Trigonal Ba2MnB2O6 from first principles

The starting structure is a calculated one from the Open Quantum Materials Database.

Structure relaxed by PBEsol in the program VASP. Also run on that structure: the hybrid HSE06 (VASP). Relaxed separately: the machine-learned potential SevenNet-l3i5.

Computing times, on virtual CPUs of a shared Intel Xeon server
Method | k-points | One run
PBEsol (VASP) | 7×7×7 | not given
OFR2 (VASP) | 7×7×7 | not given
r2SCAN+rVV10 (VASP) | 7×7×7 | not given
HSE06 (VASP) | 4×4×4 | not given
SevenNet-l3i5 | n/a | under 1 s on 1 CPU
PBEsol+DMFT (w2dynamics) | 8×8×8 | 9.4 min on 8 CPUs
One run is the wall time to compute the 11-atom cell from scratch, at fixed geometry with those k-points, plus any analysis of its bands, orbitals and charges, which differs between methods. DMFT's k-points and times are for primitive cells, which can have fewer atoms, and one run covers its bands and all the iterations of its loop.

The formation energy's elemental references include antiferromagnetic fcc Mn. Bulk Ba2MnB2O6 was computed with parallel spins. At its relaxed geometry under PBEsol, one antiparallel start ends about 15 meV per magnetic atom lower, so the moment, gap and stability given are not the ground state's.

data_Ba2MnB2O6
_symmetry_space_group_name_H-M 'R-3m'
_symmetry_Int_Tables_number 166
_cell_length_a 5.383
_cell_length_b 5.383
_cell_length_c 16.517
_cell_angle_alpha 90
_cell_angle_beta 90
_cell_angle_gamma 120
loop_
_atom_site_label
_atom_site_fract_x
_atom_site_fract_y
_atom_site_fract_z
B1 0 0 0.4141
O1 0.1841 0.3681 0.08
Mn1 0 0 0
Ba1 0 0 0.2235

Property | Method and value
Band gap (eV) | PBEsol gives 1.94, HSE06 gives 4.86
Formation energy (eV/atom) | PBEsol gives −2.582
Spin moment per atom (μB) | PBEsol gives 0.45, HSE06 gives 0.45
Volume per atom (Å³) | PBEsol gives 12.56, SevenNet-l3i5 gives 13.50

In PBEsol the valence edge is mainly Mn d and O p; the conduction edge is mainly Mn d. Dynamical mean-field theory (PBEsol+DMFT in w2dynamics; U = 6.8 eV and J = 0.76 eV on Mn d; a static U of 8 eV on O p) describes the paramagnet at 600 K. Such results depend on U and J, and a gap is typically 0.6 eV off. The paramagnet is an insulator, whose states are 68% Mn d just below the gap and 2% just above. It has a gap of about 4.8 eV and unscreened d moments of up to 4.8 μB.

At 0 K, SevenNet-l3i5 finds it unstable against strain.